Relaxed structures: Ba2ZrTiO6

One point defect at a time was put into Ba2ZrTiO6: Zr vacancy; Ti-on-Zr antisite. The perfect cell has 40 atoms. Its lattice was held, and the atoms relaxed.

A neutral Zr vacancy in Ba2ZrTiO6 (Fm-3m), 40-atom cell, spin-polarized, relaxed in PBE (VASP):
{"group": "Pm-3m", "cell": {"a": 8.261}, "sites": [["Ba", "8g", 0.2405, 0.2405, 0.2405], ["O", "6e", 0, 0, 0.2725], ["O", "6f", 0.257, 0.5, 0.5], ["O", "12h", 0, 0.2449, 0.5], ["Ti", "1b", 0.5, 0.5, 0.5], ["Ti", "3d", 0, 0, 0.5], ["Zr", "3c", 0, 0.5, 0.5]]}

A neutral Ti-on-Zr antisite in Ba2ZrTiO6 (Fm-3m), 40-atom cell, relaxed in PBE (VASP):
{"group": "R3m", "cell": {"a": 11.683, "c": 14.308}, "sites": [["Ba", "3a", 0, 0, 0.2478], ["Ba", "3a", 0, 0, 0.7488], ["Ba", "9b", 0.0016, 0.5008, 0.7466], ["Ba", "9b", 0.1684, 0.3369, 0.5809], ["O", "9b", 0.0799, 0.1598, 0.923], ["O", "9b", 0.081, 0.1621, 0.419], ["O", "9b", 0.1624, 0.0812, 0.5814], ["O", "9b", 0.1711, 0.0856, 0.0884], ["O", "18c", 0.0051, 0.2517, 0.7538], ["O", "18c", 0.085, 0.4129, 0.9154], ["Ti", "3a", 0, 0, 0.4973], ["Ti", "3a", 0, 0, 0.9861], ["Ti", "9b", 0.172, 0.3439, 0.8265], ["Zr", "9b", 0.1672, 0.3343, 0.3312]]}
